Ta3Ti2C5 (R-3m)

The starting structure is that of TaC (Fm-3m), with 2/5 of the Ta replaced by Ti in one ordered arrangement.

How was it computed?
The DFT code relaxed the cell in r2SCAN, with the DFT code's soft PAW datasets, plane waves to 500 eV, Gaussian smearing of 0.1 eV. A copy was also relaxed with PBEsol and the machine-learned potential PET-OMat-S.

Computing times, on virtual CPUs of a shared Intel Xeon server
Method | k-points | One run
r2SCAN | 12×12×12 | 1.7 min on 2 CPUs
PBEsol | 12×12×12 | 72 s on 4 CPUs
r2SCAN+SOC | 12×12×12 | 4.3 min on 2 CPUs
PET-OMat-S | n/a | under 1 s on 1 CPU
One run is the wall time to compute the 10-atom cell from scratch, at fixed geometry with those k-points, plus any analysis of its bands, orbitals and charges, which differs between methods.

The formation energy's elemental references include diamond-cubic C. The density of states is a broadened average over interpolated bands, and can be 20% or more from the value at the Fermi level itself. The k-mesh alone can make changes of about 3% in the density of states, so its trend here is hardly resolved.

What does the calculation predict?
Method | Formation energy (eV/atom) | Bulk modulus (GPa) | Density of states within 0.4 eV of E_F (states/eV per atom)
r2SCAN | −0.887 | n/a | 0.28
PBEsol | −0.803 | n/a | 0.29
PET-OMat-S | −0.762 | 287 | n/a

What is known of its stability?
At 0 K, PET-OMat-S finds no imaginary vibration in a supercell of 40 atoms.

Where are the atoms?
The crystal is trigonal (R-3m). Its primitive cell in fractional coordinates:
a, b, c = 3.123, 3.123, 12.854 Å; α, β, γ = 90°, 96.98°, 120°
C 0.4014 0.2007 0.6021
C 0.5986 0.7993 0.3979
C 0.7973 0.3986 0.1959
C 0 0 0
C 0.2027 0.6014 0.8041
Ti 0.3973 0.6986 0.0959
Ti 0.6027 0.3014 0.9041
Ta 0.8029 0.9015 0.7044
Ta 0 0.5 0.5
Ta 0.1971 0.0985 0.2956